Relaxed structures: WP

One point defect at a time was put into WP: P vacancy; W vacancy. The perfect cell has 36 atoms. Its lattice was held, and the atoms relaxed.

A neutral P vacancy in WP (I41md), 36-atom cell, relaxed in PBEsol (Quantum ESPRESSO):
{"group": "Imm2", "cell": {"a": 9.625, "b": 9.625, "c": 11.096}, "sites": [["P", "2b", 0, 0.5, 0.8359], ["P", "4c", 0.1616, 0, 0.3268], ["P", "4c", 0.1711, 0.5, 0.5863], ["P", "4d", 0, 0.1647, 0.8395], ["P", "4d", 0, 0.3287, 0.0802], ["P", "8e", 0.1657, 0.1673, 0.5861], ["P", "8e", 0.1659, 0.3355, 0.3324], ["W", "2a", 0, 0, 0.6698], ["W", "2b", 0, 0.5, 0.4196], ["W", "4c", 0.1643, 0.5, 0.163], ["W", "4c", 0.1679, 0, 0.9181], ["W", "4d", 0, 0.168, 0.4146], ["W", "4d", 0, 0.3348, 0.6677], ["W", "8e", 0.1645, 0.1696, 0.1628], ["W", "8e", 0.1706, 0.3338, 0.9154]]}

A neutral W vacancy in WP (I41md), 36-atom cell, relaxed in PBEsol (Quantum ESPRESSO):
{"group": "Imm2", "cell": {"a": 9.625, "b": 9.625, "c": 11.096}, "sites": [["P", "2a", 0, 0, 0.4158], ["P", "2b", 0, 0.5, 0.1695], ["P", "4c", 0.1664, 0, 0.6702], ["P", "4c", 0.1693, 0.5, 0.9145], ["P", "4d", 0, 0.1648, 0.1565], ["P", "4d", 0, 0.3302, 0.417], ["P", "8e", 0.1629, 0.16, 0.9205], ["P", "8e", 0.1673, 0.3334, 0.6668], ["W", "2b", 0, 0.5, 0.7484], ["W", "4c", 0.1669, 0, 0.2473], ["W", "4c", 0.1678, 0.5, 0.4995], ["W", "4d", 0, 0.1686, 0.7509], ["W", "4d", 0, 0.3368, 0.9984], ["W", "8e", 0.1659, 0.3303, 0.2506], ["W", "8e", 0.168, 0.166, 0.4986]]}
